Relaxed structures: Ti2NbCN2

Films of Ti2NbCN2 with (010) faces were cut to different thicknesses. Each has the bulk's composition, and bare surfaces. Indices refer to the conventional cell of the ordered crystal (Imm2). The in-plane lattice was held at the bulk's, and all atoms relaxed.

Ti2NbCN2 (Imm2), relaxed in r2SCAN (VASP):
{"group": "Imm2", "cell": {"a": 3.063, "b": 4.309, "c": 9.24}, "sites": [["C", "2b", 0, 0.5, 0.3386], ["N", "2b", 0, 0.5, 0.6668], ["N", "2b", 0, 0.5, 0.9947], ["Nb", "2a", 0, 0, 0.6729], ["Ti", "2a", 0, 0, 0.3343], ["Ti", "2a", 0, 0, 0.9927]]}

The (010) surface of Ti2NbCN2 (Imm2), 4.3 Å film, relaxed in r2SCAN (VASP):
12
Lattice="9.2401 0 0 0 3.0632 0 0 0 15.1403" pbc="T T F"
C 6.119 0 6.383
N 0.075 0 6.503
N 3.045 0 6.539
Ti 1.536 1.532 6.634
Ti 4.66 1.532 6.585
Nb 7.665 1.532 6.553
Ti 6.156 0 8.507
Ti 0.04 0 8.556
Nb 3.045 0 8.588
N 4.695 1.532 8.637
N 7.665 1.532 8.602
C 1.499 1.532 8.757

The (010) surface of Ti2NbCN2 (Imm2), 4.3 Å film, relaxed in PBEsol (Quantum ESPRESSO):
12
Lattice="9.1504 0 0 0 3.038 0 0 0 15.1403" pbc="T T F"
C 6.058 0 6.401
N 0.076 0 6.497
N 3.017 0 6.538
Ti 1.519 1.519 6.632
Ti 4.602 1.519 6.597
Nb 7.604 1.519 6.561
Ti 0.027 0 8.543
Ti 6.094 0 8.508
Nb 3.029 0 8.58
N 4.651 1.519 8.643
N 7.593 1.519 8.603
C 1.483 1.519 8.739

The (010) surface of Ti2NbCN2 (Imm2), 6.4 Å film, relaxed in r2SCAN (VASP):
18
Lattice="9.2401 0 0 0 3.0632 0 0 0 17.2807" pbc="T T F"
N 0.062 0 6.422
N 3.04 0 6.42
C 6.127 0 6.394
Ti 1.557 1.532 6.601
Ti 4.642 1.532 6.613
Nb 7.67 1.532 6.633
Ti 0.061 0 8.64
Nb 3.041 0 8.64
Ti 6.141 0 8.64
C 1.496 1.532 8.64
N 4.678 1.532 8.64
N 7.688 1.532 8.64
Nb 7.67 1.532 10.648
Ti 1.557 1.532 10.68
Ti 4.642 1.532 10.668
N 0.062 0 10.858
N 3.04 0 10.861
C 6.127 0 10.887

The (010) surface of Ti2NbCN2 (Imm2), 6.4 Å film, relaxed in PBEsol (Quantum ESPRESSO):
18
Lattice="9.1504 0 0 0 3.038 0 0 0 17.2807" pbc="T T F"
N 0.065 0 6.429
N 3.012 0 6.433
C 6.068 0 6.415
Ti 1.54 1.519 6.615
Ti 4.583 1.519 6.632
Nb 7.61 1.519 6.645
Ti 0.039 0 8.64
Nb 3.031 0 8.64
Ti 6.076 0 8.64
C 1.482 1.519 8.64
N 4.636 1.519 8.64
N 7.61 1.519 8.64
Ti 4.583 1.519 10.649
Nb 7.61 1.519 10.636
Ti 1.54 1.519 10.665
N 3.012 0 10.848
N 0.065 0 10.851
C 6.068 0 10.865

The (010) surface of Ti2NbCN2 (Imm2), 8.6 Å film, relaxed in r2SCAN (VASP):
24
Lattice="9.2401 0 0 0 3.0632 0 0 0 19.421" pbc="T T F"
N 0.072 0 6.435
C 6.126 0 6.379
N 3.044 0 6.491
Ti 1.547 1.532 6.612
Ti 4.65 1.532 6.608
Nb 7.67 1.532 6.594
C 1.488 1.532 8.616
N 4.675 1.532 8.578
N 7.691 1.532 8.558
Ti 0.05 0 8.682
Nb 3.037 0 8.725
Ti 6.15 0 8.675
Ti 1.53 1.532 10.746
Ti 4.67 1.532 10.739
Nb 7.657 1.532 10.696
N 0.055 0 10.843
C 6.108 0 10.805
N 3.071 0 10.863
Ti 0.03 0 12.813
Nb 3.05 0 12.827
Ti 6.167 0 12.809
N 7.664 1.532 12.93
C 1.506 1.532 13.042
N 4.692 1.532 12.986

The (010) surface of Ti2NbCN2 (Imm2), 8.6 Å film, relaxed in PBEsol (Quantum ESPRESSO):
24
Lattice="9.1504 0 0 0 3.038 0 0 0 19.421" pbc="T T F"
C 6.066 0 6.405
N 0.069 0 6.452
N 3.018 0 6.506
Ti 1.531 1.519 6.636
Ti 4.592 1.519 6.633
Nb 7.608 1.519 6.616
C 1.476 1.519 8.63
N 4.631 1.519 8.596
N 7.615 1.519 8.577
Ti 0.034 0 8.693
Nb 3.025 0 8.722
Ti 6.087 0 8.674
Ti 1.512 1.519 10.747
Ti 4.61 1.519 10.728
Nb 7.6 1.519 10.699
N 0.056 0 10.825
N 3.04 0 10.844
C 6.051 0 10.791
Ti 0.017 0 12.788
Nb 3.032 0 12.805
Ti 6.107 0 12.785
N 7.593 1.519 12.915
C 1.491 1.519 13.016
N 4.644 1.519 12.969
